Relaxed structures: Sr2MnO3

In Sr2MnO3, every Sr atom was replaced by Ca, Ba or Pb. Each began in the structure of Sr2MnO3, and the atoms and the lattice relaxed within its symmetry.

Sr2MnO3 (Immm), spin-polarized, relaxed in r2SCAN+rVV10:
{"group": "Immm", "cell": {"a": 3.56, "b": 3.876, "c": 12.639}, "sites": [["Mn", "2a", 0, 0, 0], ["O", "2d", 0, 0.5, 0], ["O", "4i", 0, 0, 0.1545], ["Sr", "4i", 0, 0, 0.3526]]}

Sr2MnO3 (Immm), spin-polarized, relaxed in HSEsol:
{"group": "Immm", "cell": {"a": 3.572, "b": 3.81, "c": 12.494}, "sites": [["Mn", "2a", 0, 0, 0], ["O", "2d", 0, 0.5, 0], ["O", "4i", 0, 0, 0.1536], ["Sr", "4i", 0, 0, 0.353]]}

Ca2MnO3 (Immm), spin-polarized, relaxed in HSE06:
{"group": "Immm", "cell": {"a": 3.349, "b": 3.762, "c": 12.099}, "sites": [["Ca", "4i", 0, 0, 0.3505], ["Mn", "2a", 0, 0, 0], ["O", "2d", 0, 0.5, 0], ["O", "4i", 0, 0, 0.1598]]}

Ca2MnO3 (Immm), spin-polarized, relaxed in HSEsol:
{"group": "Immm", "cell": {"a": 3.308, "b": 3.703, "c": 11.963}, "sites": [["Ca", "4i", 0, 0, 0.3511], ["Mn", "2a", 0, 0, 0], ["O", "2d", 0, 0.5, 0], ["O", "4i", 0, 0, 0.1593]]}

Ba2MnO3 (Immm), spin-polarized, unstable to distortion according to a learned potential, relaxed in PBEsol:
{"group": "Immm", "cell": {"a": 3.881, "b": 3.925, "c": 13.038}, "sites": [["Ba", "4i", 0, 0, 0.3549], ["Mn", "2a", 0, 0, 0], ["O", "2d", 0, 0.5, 0], ["O", "4i", 0, 0, 0.1463]]}

Ba2MnO3 (Immm), spin-polarized, unstable to distortion according to a learned potential, relaxed in r2SCAN+rVV10:
{"group": "Immm", "cell": {"a": 3.885, "b": 3.976, "c": 13.152}, "sites": [["Ba", "4i", 0, 0, 0.3541], ["Mn", "2a", 0, 0, 0], ["O", "2d", 0, 0.5, 0], ["O", "4i", 0, 0, 0.1467]]}

Ba2MnO3 (Immm), spin-polarized, unstable to distortion according to a learned potential, relaxed in HSE06:
{"group": "Immm", "cell": {"a": 3.867, "b": 4.035, "c": 13.226}, "sites": [["Ba", "4i", 0, 0, 0.3542], ["Mn", "2a", 0, 0, 0], ["O", "2d", 0, 0.5, 0], ["O", "4i", 0, 0, 0.1465]]}

Ba2MnO3 (Immm), spin-polarized, unstable to distortion according to a learned potential, relaxed in HSEsol:
{"group": "Immm", "cell": {"a": 3.882, "b": 3.912, "c": 13.033}, "sites": [["Ba", "4i", 0, 0, 0.3545], ["Mn", "2a", 0, 0, 0], ["O", "2d", 0, 0.5, 0], ["O", "4i", 0, 0, 0.1461]]}

Pb2MnO3 (Immm), spin-polarized, not the ground state, unstable to distortion according to a learned potential, relaxed in r2SCAN (doubtful: two programs disagree under PBEsol):
{"group": "Immm", "cell": {"a": 3.628, "b": 3.894, "c": 13.196}, "sites": [["Mn", "2a", 0, 0, 0], ["O", "2d", 0, 0.5, 0], ["O", "4i", 0, 0, 0.1457], ["Pb", "4i", 0, 0, 0.3524]]}

Pb2MnO3 (Immm), spin-polarized, not the ground state, unstable to distortion according to a learned potential, relaxed in PBEsol (doubtful: two programs disagree under PBEsol):
{"group": "Immm", "cell": {"a": 3.644, "b": 3.834, "c": 12.993}, "sites": [["Mn", "2a", 0, 0, 0], ["O", "2d", 0, 0.5, 0], ["O", "4i", 0, 0, 0.1458], ["Pb", "4i", 0, 0, 0.3528]]}

Pb2MnO3 (Immm), spin-polarized, not the ground state, unstable to distortion according to a learned potential, relaxed in r2SCAN+rVV10:
{"group": "Immm", "cell": {"a": 3.609, "b": 3.883, "c": 13.098}, "sites": [["Mn", "2a", 0, 0, 0], ["O", "2d", 0, 0.5, 0], ["O", "4i", 0, 0, 0.1467], ["Pb", "4i", 0, 0, 0.3517]]}

Pb2MnO3 (Immm), spin-polarized, not the ground state, unstable to distortion according to a learned potential, relaxed in HSE06:
{"group": "Immm", "cell": {"a": 3.594, "b": 3.917, "c": 13.367}, "sites": [["Mn", "2a", 0, 0, 0], ["O", "2d", 0, 0.5, 0], ["O", "4i", 0, 0, 0.1435], ["Pb", "4i", 0, 0, 0.3534]]}

Pb2MnO3 (Immm), spin-polarized, not the ground state, unstable to distortion according to a learned potential, relaxed in HSEsol:
{"group": "Immm", "cell": {"a": 3.553, "b": 3.877, "c": 13.187}, "sites": [["Mn", "2a", 0, 0, 0], ["O", "2d", 0, 0.5, 0], ["O", "4i", 0, 0, 0.1442], ["Pb", "4i", 0, 0, 0.3522]]}

Ba2MnO3 (Immm), held on the lattice of Sr2MnO3, spin-polarized, relaxed in r2SCAN:
{"group": "Immm", "cell": {"a": 3.579, "b": 3.892, "c": 12.681}, "sites": [["Ba", "4i", 0, 0, 0.3513], ["Mn", "2a", 0, 0, 0], ["O", "2d", 0, 0.5, 0], ["O", "4i", 0, 0, 0.1479]]}

Ba2MnO3 (Immm), held on the lattice of Sr2MnO3, spin-polarized, relaxed in PBEsol:
{"group": "Immm", "cell": {"a": 3.572, "b": 3.82, "c": 12.502}, "sites": [["Ba", "4i", 0, 0, 0.352], ["Mn", "2a", 0, 0, 0], ["O", "2d", 0, 0.5, 0], ["O", "4i", 0, 0, 0.1479]]}

Ba2MnO3 (Immm), held on the lattice of Sr2MnO3, spin-polarized, relaxed in r2SCAN+rVV10:
{"group": "Immm", "cell": {"a": 3.56, "b": 3.876, "c": 12.64}, "sites": [["Ba", "4i", 0, 0, 0.3511], ["Mn", "2a", 0, 0, 0], ["O", "2d", 0, 0.5, 0], ["O", "4i", 0, 0, 0.1479]]}

Ba2MnO3 (Immm), held on the lattice of Sr2MnO3, spin-polarized, relaxed in HSE06:
{"group": "Immm", "cell": {"a": 3.558, "b": 3.933, "c": 12.714}, "sites": [["Ba", "4i", 0, 0, 0.3515], ["Mn", "2a", 0, 0, 0], ["O", "2d", 0, 0.5, 0], ["O", "4i", 0, 0, 0.1473]]}

Ba2MnO3 (Immm), held on the lattice of Sr2MnO3, spin-polarized, relaxed in HSEsol:
{"group": "Immm", "cell": {"a": 3.573, "b": 3.809, "c": 12.492}, "sites": [["Ba", "4i", 0, 0, 0.3514], ["Mn", "2a", 0, 0, 0], ["O", "2d", 0, 0.5, 0], ["O", "4i", 0, 0, 0.1479]]}
